Relaxed structures: CaAuAgIn

One point defect at a time was put into CaAuAgIn: Ca vacancy; In vacancy; Ag-on-In antisite. The perfect cell has 32 atoms. Its lattice was held, and the atoms relaxed.

CaAuAgIn (F-43m), relaxed in PBEsol:
{"group": "F-43m", "cell": {"a": 6.909}, "sites": [["Ag", "4d", 0.25, 0.25, 0.75], ["Au", "4c", 0.25, 0.25, 0.25], ["Ca", "4a", 0, 0, 0], ["In", "4b", 0, 0, 0.5]]}

A neutral Ca vacancy in CaAuAgIn (F-43m), 32-atom cell, relaxed in r2SCAN:
{"group": "F-43m", "cell": {"a": 13.963}, "sites": [["Ag", "16e", 0.0765, 0.0765, 0.0765], ["Ag", "16e", 0.1267, 0.1267, 0.6267], ["Au", "16e", 0.1244, 0.1244, 0.3756], ["Au", "16e", 0.1277, 0.1277, 0.8723], ["Ca", "4b", 0, 0, 0.5], ["Ca", "24g", 0.0098, 0.25, 0.25], ["In", "4c", 0.25, 0.25, 0.25], ["In", "4d", 0.25, 0.25, 0.75], ["In", "24f", 0, 0, 0.2559]]}

A neutral Ca vacancy in CaAuAgIn (F-43m), 32-atom cell, relaxed in PBEsol:
{"group": "F-43m", "cell": {"a": 13.818}, "sites": [["Ag", "16e", 0.0769, 0.0769, 0.0769], ["Ag", "16e", 0.1271, 0.1271, 0.6271], ["Au", "16e", 0.1237, 0.1237, 0.3763], ["Au", "16e", 0.1274, 0.1274, 0.8726], ["Ca", "4b", 0, 0, 0.5], ["Ca", "24g", 0.0102, 0.25, 0.25], ["In", "4c", 0.25, 0.25, 0.25], ["In", "4d", 0.25, 0.25, 0.75], ["In", "24f", 0, 0, 0.2557]]}

A neutral In vacancy in CaAuAgIn (F-43m), 32-atom cell, relaxed in r2SCAN:
{"group": "F-43m", "cell": {"a": 13.963}, "sites": [["Ag", "16e", 0.1213, 0.1213, 0.6213], ["Ag", "16e", 0.1268, 0.1268, 0.1268], ["Au", "16e", 0.1206, 0.1206, 0.8794], ["Au", "16e", 0.1274, 0.1274, 0.3726], ["Ca", "4a", 0, 0, 0], ["Ca", "4b", 0, 0, 0.5], ["Ca", "24g", 0.0059, 0.25, 0.75], ["In", "4c", 0.25, 0.25, 0.25], ["In", "24f", 0, 0, 0.2509]]}

A neutral In vacancy in CaAuAgIn (F-43m), 32-atom cell, relaxed in PBEsol:
{"group": "F-43m", "cell": {"a": 13.818}, "sites": [["Ag", "16e", 0.1215, 0.1215, 0.6215], ["Ag", "16e", 0.1269, 0.1269, 0.1269], ["Au", "16e", 0.1208, 0.1208, 0.8792], ["Au", "16e", 0.1272, 0.1272, 0.3728], ["Ca", "4a", 0, 0, 0], ["Ca", "4b", 0, 0, 0.5], ["Ca", "24g", 0.0059, 0.25, 0.75], ["In", "4c", 0.25, 0.25, 0.25], ["In", "24f", 0, 0, 0.2508]]}

A neutral Ag-on-In antisite in CaAuAgIn (F-43m), 32-atom cell, relaxed in r2SCAN:
{"group": "F-43m", "cell": {"a": 13.963}, "sites": [["Ag", "4d", 0.25, 0.25, 0.75], ["Ag", "16e", 0.1254, 0.1254, 0.1254], ["Ag", "16e", 0.1261, 0.1261, 0.6261], ["Au", "16e", 0.1243, 0.1243, 0.8757], ["Au", "16e", 0.1257, 0.1257, 0.3743], ["Ca", "4a", 0, 0, 0], ["Ca", "4b", 0, 0, 0.5], ["Ca", "24g", 0.0017, 0.25, 0.75], ["In", "4c", 0.25, 0.25, 0.25], ["In", "24f", 0, 0, 0.2507]]}

A neutral Ag-on-In antisite in CaAuAgIn (F-43m), 32-atom cell, relaxed in PBEsol:
{"group": "F-43m", "cell": {"a": 13.818}, "sites": [["Ag", "4d", 0.25, 0.25, 0.75], ["Ag", "16e", 0.1255, 0.1255, 0.1255], ["Ag", "16e", 0.1262, 0.1262, 0.6262], ["Au", "16e", 0.1246, 0.1246, 0.8754], ["Au", "16e", 0.1256, 0.1256, 0.3744], ["Ca", "4a", 0, 0, 0], ["Ca", "4b", 0, 0, 0.5], ["Ca", "24g", 0.002, 0.25, 0.75], ["In", "4c", 0.25, 0.25, 0.25], ["In", "24f", 0, 0, 0.2506]]}
